Relaxed structures: MgSnO3

In MgSnO3, one Mg atom in 8 was replaced by Li, Cu or Sb. All runs used one cell of 40 atoms, in which the atoms and the lattice relaxed.

Li substituting for Mg in MgSnO3 (R-3), 1 in 8, spin-polarized, relaxed in r2SCAN:
{"group": "R3", "cell": {"a": 10.547, "c": 14.107}, "sites": [["Li", "3a", 0, 0, 0.6297], ["Mg", "3a", 0, 0, 0.3564], ["Mg", "9b", 0.0009, 0.5008, 0.6436], ["Mg", "9b", 0.0029, 0.5021, 0.3563], ["O", "9b", 0.0021, 0.8514, 0.2487], ["O", "9b", 0.0033, 0.3512, 0.2498], ["O", "9b", 0.0149, 0.8262, 0.5823], ["O", "9b", 0.0173, 0.1819, 0.0849], ["O", "9b", 0.0182, 0.6827, 0.0839], ["O", "9b", 0.1561, 0.0016, 0.7551], ["O", "9b", 0.1645, 0.4824, 0.0852], ["O", "9b", 0.1701, 0.6834, 0.5813], ["Sn", "3a", 0, 0, 0.1472], ["Sn", "3a", 0, 0, 0.8483], ["Sn", "9b", 0.0005, 0.5002, 0.8529], ["Sn", "9b", 0.0024, 0.5029, 0.1488]]}

Li substituting for Mg in MgSnO3 (R-3), 1 in 8, spin-polarized, relaxed in PBEsol:
{"group": "R3", "cell": {"a": 10.57, "c": 14.111}, "sites": [["Li", "3a", 0, 0, 0.6327], ["Mg", "3a", 0, 0, 0.3567], ["Mg", "9b", 0.0011, 0.5008, 0.6432], ["Mg", "9b", 0.0032, 0.5019, 0.3566], ["O", "9b", 0.0019, 0.8516, 0.249], ["O", "9b", 0.0034, 0.3514, 0.2502], ["O", "9b", 0.0157, 0.8267, 0.5825], ["O", "9b", 0.0177, 0.1824, 0.0845], ["O", "9b", 0.0183, 0.6829, 0.0836], ["O", "9b", 0.1555, 0.0022, 0.7541], ["O", "9b", 0.1647, 0.4821, 0.0848], ["O", "9b", 0.1704, 0.684, 0.5819], ["Sn", "3a", 0, 0, 0.1467], ["Sn", "3a", 0, 0, 0.848], ["Sn", "9b", 0.0003, 0.5003, 0.8533], ["Sn", "9b", 0.0019, 0.5022, 0.1482]]}

Cu substituting for Mg in MgSnO3 (R-3), 1 in 8, spin-polarized, relaxed in r2SCAN:
{"group": "R3", "cell": {"a": 10.534, "c": 14.097}, "sites": [["Cu", "3a", 0, 0, 0.6424], ["Mg", "3a", 0, 0, 0.3568], ["Mg", "9b", 0.0003, 0.5003, 0.6433], ["Mg", "9b", 0.0008, 0.5005, 0.3563], ["O", "9b", 0.0025, 0.3512, 0.2488], ["O", "9b", 0.0028, 0.8513, 0.2488], ["O", "9b", 0.0148, 0.8295, 0.5827], ["O", "9b", 0.0176, 0.1817, 0.0846], ["O", "9b", 0.0182, 0.6821, 0.0846], ["O", "9b", 0.1524, 0.0021, 0.7518], ["O", "9b", 0.1641, 0.4823, 0.0848], ["O", "9b", 0.1694, 0.6845, 0.5817], ["Sn", "3a", 0, 0, 0.1475], ["Sn", "3a", 0, 0, 0.8512], ["Sn", "9b", 0.0003, 0.4995, 0.8524], ["Sn", "9b", 0.0005, 0.5006, 0.1476]]}

Cu substituting for Mg in MgSnO3 (R-3), 1 in 8, spin-polarized, relaxed in PBEsol:
{"group": "R3", "cell": {"a": 10.558, "c": 14.097}, "sites": [["Cu", "3a", 0, 0, 0.6426], ["Mg", "3a", 0, 0, 0.3571], ["Mg", "9b", 0.0003, 0.5003, 0.6431], ["Mg", "9b", 0.001, 0.5005, 0.3565], ["O", "9b", 0.0021, 0.3515, 0.249], ["O", "9b", 0.0028, 0.8517, 0.2492], ["O", "9b", 0.0151, 0.8302, 0.5832], ["O", "9b", 0.0178, 0.1821, 0.0842], ["O", "9b", 0.0185, 0.6826, 0.0843], ["O", "9b", 0.1519, 0.0022, 0.7513], ["O", "9b", 0.1642, 0.4818, 0.0843], ["O", "9b", 0.1693, 0.6849, 0.582], ["Sn", "3a", 0, 0, 0.1472], ["Sn", "3a", 0, 0, 0.8514], ["Sn", "9b", 0.0001, 0.4994, 0.8529], ["Sn", "9b", 0.0007, 0.5007, 0.1472]]}

Sb substituting for Mg in MgSnO3 (R-3), 1 in 8, relaxed in r2SCAN:
{"group": "R3", "cell": {"a": 10.706, "c": 14.141}, "sites": [["Mg", "3a", 0, 0, 0.3565], ["Mg", "9b", 0.1673, 0.832, 0.9753], ["Mg", "9b", 0.1687, 0.8256, 0.69], ["O", "9b", 0.0014, 0.853, 0.2483], ["O", "9b", 0.0019, 0.1496, 0.7509], ["O", "9b", 0.0029, 0.3535, 0.2484], ["O", "9b", 0.0136, 0.8054, 0.5862], ["O", "9b", 0.0179, 0.1808, 0.0835], ["O", "9b", 0.0205, 0.6859, 0.0844], ["O", "9b", 0.1659, 0.4848, 0.0884], ["O", "9b", 0.1697, 0.6823, 0.581], ["Sb", "3a", 0, 0, 0.6369], ["Sn", "3a", 0, 0, 0.1474], ["Sn", "3a", 0, 0, 0.8581], ["Sn", "9b", 0.0058, 0.5007, 0.8515], ["Sn", "9b", 0.1647, 0.83, 0.4792]]}

Sb substituting for Mg in MgSnO3 (R-3), 1 in 8, relaxed in PBEsol:
{"group": "R3", "cell": {"a": 10.724, "c": 14.165}, "sites": [["Mg", "3a", 0, 0, 0.3563], ["Mg", "9b", 0.1674, 0.8321, 0.975], ["Mg", "9b", 0.1687, 0.826, 0.6905], ["O", "9b", 0.0013, 0.853, 0.2484], ["O", "9b", 0.0027, 0.1505, 0.7516], ["O", "9b", 0.0032, 0.3538, 0.2488], ["O", "9b", 0.014, 0.8071, 0.5861], ["O", "9b", 0.0187, 0.1814, 0.0828], ["O", "9b", 0.0208, 0.6855, 0.0841], ["O", "9b", 0.166, 0.4846, 0.0878], ["O", "9b", 0.1695, 0.683, 0.5815], ["Sb", "3a", 0, 0, 0.6369], ["Sn", "3a", 0, 0, 0.1468], ["Sn", "3a", 0, 0, 0.8586], ["Sn", "9b", 0.0058, 0.5008, 0.8516], ["Sn", "9b", 0.1652, 0.8306, 0.479]]}
